Relaxed structures: GeSiO4

In GeSiO4, one Ge atom in 4 was replaced by Ga or Sn. All runs used one cell of 24 atoms, in which the atoms and the lattice relaxed.

GeSiO4 (P-421m), relaxed in r2SCAN (VASP):
{"group": "P-42_1m", "cell": {"a": 4.295, "c": 5.561}, "sites": [["Ge", "2c", 0, 0.5, 0.629], ["O", "4e", 0.1896, 0.6896, 0.3634], ["O", "4e", 0.1983, 0.6983, 0.8865], ["Si", "2c", 0, 0.5, 0.1207]]}

Ga substituting for Ge in GeSiO4 (P-421m), 1 in 4, relaxed in r2SCAN (VASP):
24
Lattice="-4.2883 4.2883 0 -4.3259 -4.3259 0 4.3071 0.0188 5.5906" pbc="T T T"
O -3.456 -1.311 0.61
O -5.159 1.274 0.649
O -0.852 1.293 0.61
O -3.436 2.996 0.649
Si -6.461 -0.028 0.688
Si -2.154 -0.009 0.663
O -3.006 -3.483 1.97
O -5.627 -0.862 1.97
O -1.344 -0.819 2.033
O -2.963 0.8 2.033
Ge -4.317 -2.172 2.063
Ge -4.298 2.135 2.104
Ge -2.154 -0.009 3.513
Ga 2.154 0.009 3.508
O -0.818 -2.962 3.567
O -3.499 -1.355 3.563
O 0.799 -1.345 3.567
O -0.808 1.336 3.563
Si -0.009 -2.154 4.888
Si 0.009 2.154 4.931
O -1.308 -0.855 4.954
O -2.999 0.836 4.954
O 1.277 0.886 5.017
O -1.258 3.421 5.017

Ga substituting for Ge in GeSiO4 (P-421m), 1 in 4, relaxed in PBE (VASP):
24
Lattice="-4.3428 4.3428 0 -4.3845 -4.3845 0 4.3637 0.0208 5.6451" pbc="T T T"
O -3.505 -1.334 0.612
O -0.858 1.313 0.612
Si -6.545 -0.031 0.694
Si -2.182 -0.01 0.669
O -5.223 1.292 0.652
O -3.484 3.03 0.652
O -3.042 -3.535 1.987
O -5.706 -0.871 1.987
Ge -4.374 -2.203 2.082
O -1.366 -0.826 2.05
O -2.997 0.805 2.05
Ge -4.353 2.161 2.126
Ge -2.182 -0.01 3.548
Ga 2.182 0.01 3.543
O -0.826 -2.998 3.605
O -3.55 -1.379 3.602
O 0.806 -1.366 3.605
O -0.814 1.358 3.602
Si -0.01 -2.182 4.935
O -1.329 -0.864 5.005
O -3.035 0.843 5.005
Si 0.01 2.182 4.981
O 1.298 0.894 5.069
O -1.277 3.469 5.069

Sn substituting for Ge in GeSiO4 (P-421m), 1 in 4, relaxed in r2SCAN (VASP):
24
Lattice="-4.3189 4.3189 0 -4.3705 -4.3705 0 4.3447 0.0258 5.6494" pbc="T T T"
O -3.493 -1.333 0.625
Si -6.517 -0.039 0.638
O -0.852 1.308 0.625
Si -2.172 -0.013 0.723
O -5.199 1.279 0.658
O -3.464 3.014 0.658
O -3.043 -3.513 1.938
O -5.672 -0.883 1.938
Ge -4.358 -2.198 2.068
O -1.358 -0.827 2.072
O -2.986 0.801 2.072
Ge -4.332 2.147 2.086
O -0.797 -2.956 3.601
O -3.541 -1.382 3.596
O 0.771 -1.388 3.601
Ge -2.172 -0.013 3.554
Sn 2.172 0.013 3.551
O -0.803 1.356 3.596
Si -0.013 -2.172 4.975
O -1.324 -0.862 4.989
O -3.021 0.836 4.989
Si 0.013 2.172 5.003
O 1.285 0.9 5.119
O -1.259 3.445 5.119

Sn substituting for Ge in GeSiO4 (P-421m), 1 in 4, relaxed in PBE (VASP):
24
Lattice="-4.3788 4.3788 0 -4.431 -4.431 0 4.4049 0.0261 5.6997" pbc="T T T"
O -3.546 -1.357 0.627
Si -6.607 -0.039 0.643
O -0.858 1.331 0.627
Si -2.202 -0.013 0.729
O -5.266 1.302 0.66
O -3.517 3.051 0.66
O -3.08 -3.567 1.953
O -5.756 -0.89 1.953
Ge -4.418 -2.229 2.086
O -1.382 -0.833 2.087
O -3.023 0.807 2.087
Ge -4.392 2.176 2.104
O -0.805 -2.995 3.636
O -3.596 -1.406 3.632
O 0.779 -1.41 3.636
Ge -2.202 -0.013 3.586
Sn 2.202 0.013 3.583
O -0.809 1.38 3.632
Si -0.013 -2.202 5.02
O -1.346 -0.869 5.036
O -3.059 0.843 5.036
Si 0.013 2.202 5.047
O 1.308 0.908 5.167
O -1.282 3.497 5.167
